Crystal record: Ga5ScN6 (C2/m)

This crystal was modelled from Y5ScN6 (C2/m) by replacing Y by Ga.

Method
Structure relaxed by HSE06 in the program VASP. Also run on that structure: GLLB-SC (GPAW). Relaxed separately: r2SCAN (VASP) and the machine-learned potential PET-MAD-S 1.6.

Computing times, on virtual CPUs of a shared Intel Xeon server
Method | k-points | One run
HSE06 (VASP) | 3×3×3 | not given
r2SCAN (VASP) | 6×6×5 | not given
GLLB-SC (GPAW) | 6×6×5 | 3 min on 2 CPUs
M05 (VASP) | 3×3×3 | not given
PET-MAD-S 1.6 | n/a | under 1 s on 1 CPU
One run is the wall time to compute the 12-atom cell from scratch, at fixed geometry with those k-points, plus any analysis of its bands, orbitals and charges, which differs between methods. Semilocal runs correct the energies, forces and stresses of HSE06 (VASP) for a coarse k-mesh, and a single run's time leaves them out.

The HSE06 k-mesh is coarse, which can put its gap about 0.1 eV off.

Structure
The crystal is monoclinic (C2/m). Its primitive cell in extended XYZ format, in Å:
12
Lattice="2.6086 -4.5379 0.0083 2.6086 4.5379 0.0083 -1.7215 0 4.9237" pbc="T T T"
N -0.046 0 3.746
N 3.542 0 1.195
N 2.652 -1.563 3.718
N 0.844 1.563 1.222
N 0.844 -1.563 1.222
N 2.652 1.563 3.718
Sc 1.748 0 2.47
Ga 0 0 0
Ga 2.609 -1.547 0.008
Ga 2.609 1.547 0.008
Ga 1.748 -3.024 2.47
Ga 1.748 3.024 2.47

Sc has 6 N at 2.19 to 2.20 Å; Ga has 6 N at 2.05 to 2.16 Å.

Stability
At 0 K, PET-MAD-S 1.6 finds no imaginary vibration at the zone centre.

Properties
Band gap (eV): HSE06 gives 2.92, r2SCAN gives 2.15, GLLB-SC gives 3.14
Formation energy (eV/atom): HSE06 gives −0.441, r2SCAN gives −0.535, PET-MAD-S 1.6 gives −0.545
Volume per atom (Å³): HSE06 gives 9.72, r2SCAN gives 9.79, PET-MAD-S 1.6 gives 9.65
Bulk modulus (GPa): PET-MAD-S 1.6 gives 245
Harmonic-mean electron mass (m_e): r2SCAN gives 0.377, GLLB-SC gives 0.399
Harmonic-mean hole mass (m_e): r2SCAN gives 0.61, GLLB-SC gives 0.68

In HSE06 the gap is indirect.